Relaxed structures: Na2ZnGe2Se6

In Na2ZnGe2Se6, one Se atom in 24 (2-fold site) was replaced by P or As. All runs used one cell of 44 atoms, in which the atoms and the lattice relaxed.

Na2ZnGe2Se6 (Fmmm), relaxed in HSE06:
{"group": "Fmmm", "cell": {"a": 11.207, "b": 11.212, "c": 18.945}, "sites": [["Ge", "8i", 0, 0, 0.0844], ["Ge", "8i", 0, 0, 0.4156], ["Na", "16j", 0.25, 0.25, 0.1241], ["Se", "8g", 0.1593, 0, 0], ["Se", "8h", 0, 0.1592, 0.5], ["Se", "16m", 0, 0.1643, 0.1608], ["Se", "16n", 0.1643, 0, 0.3393], ["Zn", "8i", 0, 0, 0.25]]}

Na2ZnGe2Se6 (Fmmm), relaxed in PBEsol:
{"group": "Fmmm", "cell": {"a": 10.932, "b": 10.937, "c": 18.625}, "sites": [["Ge", "8i", 0, 0, 0.0857], ["Ge", "8i", 0, 0, 0.4144], ["Na", "16j", 0.25, 0.25, 0.116], ["Se", "8g", 0.1659, 0, 0], ["Se", "8h", 0, 0.1658, 0.5], ["Se", "16m", 0, 0.1703, 0.1625], ["Se", "16n", 0.1704, 0, 0.3376], ["Zn", "8i", 0, 0, 0.25]]}

P substituting for Se (2-fold site) in Na2ZnGe2Se6 (Fmmm), 1 in 24, spin-polarized, relaxed in HSE06:
{"group": "Amm2", "cell": {"a": 11.202, "b": 18.941, "c": 11.215}, "sites": [["Ge", "4d", 0, 0.0844, 0.2489], ["Ge", "4d", 0, 0.0846, 0.7475], ["Ge", "4e", 0.5, 0.0825, 0.7505], ["Ge", "4e", 0.5, 0.0846, 0.2532], ["Na", "8f", 0.2492, 0.1313, 0.4986], ["Na", "8f", 0.2515, 0.1216, 0.9993], ["P", "2b", 0.5, 0, 0.5956], ["Se", "2a", 0, 0, 0.0894], ["Se", "2a", 0, 0, 0.4077], ["Se", "2b", 0.5, 0, 0.9139], ["Se", "4c", 0.1594, 0, 0.7474], ["Se", "4c", 0.3408, 0, 0.2546], ["Se", "4d", 0, 0.1604, 0.9123], ["Se", "4d", 0, 0.1614, 0.5838], ["Se", "4e", 0.5, 0.1606, 0.0884], ["Se", "4e", 0.5, 0.162, 0.4162], ["Se", "8f", 0.1643, 0.1609, 0.2479], ["Se", "8f", 0.3357, 0.1598, 0.7511], ["Zn", "4d", 0, 0.25, 0.2489], ["Zn", "4e", 0.5, 0.2492, 0.751]]}

P substituting for Se (2-fold site) in Na2ZnGe2Se6 (Fmmm), 1 in 24, spin-polarized, relaxed in PBEsol:
{"group": "Amm2", "cell": {"a": 10.891, "b": 18.625, "c": 10.91}, "sites": [["Ge", "4d", 0, 0.0857, 0.2486], ["Ge", "4d", 0, 0.0858, 0.7458], ["Ge", "4e", 0.5, 0.0828, 0.7476], ["Ge", "4e", 0.5, 0.086, 0.2545], ["Na", "8f", 0.2501, 0.1177, 0.4996], ["Na", "8f", 0.2521, 0.1136, 0.9996], ["P", "2b", 0.5, 0, 0.5875], ["Se", "2a", 0, 0, 0.0822], ["Se", "2a", 0, 0, 0.4146], ["Se", "2b", 0.5, 0, 0.92], ["Se", "4c", 0.1669, 0, 0.7461], ["Se", "4c", 0.3338, 0, 0.2557], ["Se", "4d", 0, 0.1616, 0.9178], ["Se", "4d", 0, 0.1634, 0.5763], ["Se", "4e", 0.5, 0.1623, 0.0832], ["Se", "4e", 0.5, 0.1637, 0.4238], ["Se", "8f", 0.1709, 0.1626, 0.2481], ["Se", "8f", 0.3296, 0.1617, 0.7515], ["Zn", "4d", 0, 0.25, 0.2485], ["Zn", "4e", 0.5, 0.2491, 0.7522]]}

P substituting for Se (2-fold site) in Na2ZnGe2Se6 (Fmmm), 1 in 24, spin-polarized, relaxed in r2SCAN:
{"group": "Amm2", "cell": {"a": 11.109, "b": 18.845, "c": 11.127}, "sites": [["Ge", "4d", 0, 0.0851, 0.2487], ["Ge", "4d", 0, 0.0853, 0.7471], ["Ge", "4e", 0.5, 0.083, 0.7505], ["Ge", "4e", 0.5, 0.0854, 0.2535], ["Na", "8f", 0.2494, 0.1277, 0.4987], ["Na", "8f", 0.2515, 0.1184, 0.9994], ["P", "2b", 0.5, 0, 0.5943], ["Se", "2a", 0, 0, 0.0871], ["Se", "2a", 0, 0, 0.4096], ["Se", "2b", 0.5, 0, 0.9166], ["Se", "4c", 0.1616, 0, 0.747], ["Se", "4c", 0.3388, 0, 0.2552], ["Se", "4d", 0, 0.1612, 0.9138], ["Se", "4d", 0, 0.1624, 0.5818], ["Se", "4e", 0.5, 0.1615, 0.0868], ["Se", "4e", 0.5, 0.1631, 0.4181], ["Se", "8f", 0.1661, 0.1618, 0.2477], ["Se", "8f", 0.334, 0.1607, 0.7512], ["Zn", "4d", 0, 0.25, 0.2488], ["Zn", "4e", 0.5, 0.2491, 0.7509]]}

As substituting for Se (2-fold site) in Na2ZnGe2Se6 (Fmmm), 1 in 24, spin-polarized, relaxed in HSE06:
{"group": "Amm2", "cell": {"a": 11.21, "b": 18.971, "c": 11.216}, "sites": [["As", "2b", 0.5, 0, 0.5834], ["Ge", "4d", 0, 0.0843, 0.2497], ["Ge", "4d", 0, 0.0845, 0.7484], ["Ge", "4e", 0.5, 0.0838, 0.7487], ["Ge", "4e", 0.5, 0.0844, 0.2521], ["Na", "8f", 0.2486, 0.1339, 0.4998], ["Na", "8f", 0.2516, 0.1212, 0.9996], ["Se", "2a", 0, 0, 0.0902], ["Se", "2a", 0, 0, 0.4084], ["Se", "2b", 0.5, 0, 0.9104], ["Se", "4c", 0.1593, 0, 0.7483], ["Se", "4c", 0.3409, 0, 0.2532], ["Se", "4d", 0, 0.1603, 0.913], ["Se", "4d", 0, 0.1613, 0.5848], ["Se", "4e", 0.5, 0.1606, 0.088], ["Se", "4e", 0.5, 0.161, 0.4162], ["Se", "8f", 0.1641, 0.1609, 0.2483], ["Se", "8f", 0.3355, 0.161, 0.7524], ["Zn", "4d", 0, 0.25, 0.2496], ["Zn", "4e", 0.5, 0.2498, 0.7513]]}

As substituting for Se (2-fold site) in Na2ZnGe2Se6 (Fmmm), 1 in 24, spin-polarized, relaxed in PBEsol:
{"group": "Amm2", "cell": {"a": 10.924, "b": 18.645, "c": 10.934}, "sites": [["As", "2b", 0.5, 0, 0.5764], ["Ge", "4d", 0, 0.0855, 0.2492], ["Ge", "4d", 0, 0.0857, 0.7468], ["Ge", "4e", 0.5, 0.0842, 0.7477], ["Ge", "4e", 0.5, 0.0859, 0.2533], ["Na", "8f", 0.249, 0.1232, 0.5003], ["Na", "8f", 0.2519, 0.1137, 0.9998], ["Se", "2a", 0, 0, 0.083], ["Se", "2a", 0, 0, 0.4146], ["Se", "2b", 0.5, 0, 0.9177], ["Se", "4c", 0.1664, 0, 0.7468], ["Se", "4c", 0.3343, 0, 0.2552], ["Se", "4d", 0, 0.1615, 0.9182], ["Se", "4d", 0, 0.1635, 0.5778], ["Se", "4e", 0.5, 0.1623, 0.0828], ["Se", "4e", 0.5, 0.1631, 0.4231], ["Se", "8f", 0.1703, 0.1626, 0.248], ["Se", "8f", 0.3295, 0.1626, 0.7531], ["Zn", "4d", 0, 0.25, 0.2495], ["Zn", "4e", 0.5, 0.2495, 0.7516]]}

As substituting for Se (2-fold site) in Na2ZnGe2Se6 (Fmmm), 1 in 24, spin-polarized, relaxed in r2SCAN:
{"group": "Amm2", "cell": {"a": 11.117, "b": 18.875, "c": 11.134}, "sites": [["As", "2b", 0.5, 0, 0.5829], ["Ge", "4d", 0, 0.085, 0.2495], ["Ge", "4d", 0, 0.0852, 0.748], ["Ge", "4e", 0.5, 0.0843, 0.7493], ["Ge", "4e", 0.5, 0.0852, 0.2519], ["Na", "8f", 0.2489, 0.1306, 0.4998], ["Na", "8f", 0.2515, 0.1179, 0.9998], ["Se", "2a", 0, 0, 0.088], ["Se", "2a", 0, 0, 0.4101], ["Se", "2b", 0.5, 0, 0.9136], ["Se", "4c", 0.1615, 0, 0.748], ["Se", "4c", 0.3388, 0, 0.2532], ["Se", "4d", 0, 0.1611, 0.9144], ["Se", "4d", 0, 0.1623, 0.5829], ["Se", "4e", 0.5, 0.1616, 0.0862], ["Se", "4e", 0.5, 0.1621, 0.4175], ["Se", "8f", 0.1659, 0.1617, 0.2481], ["Se", "8f", 0.3337, 0.1619, 0.7528], ["Zn", "4d", 0, 0.2499, 0.2496], ["Zn", "4e", 0.5, 0.2496, 0.751]]}
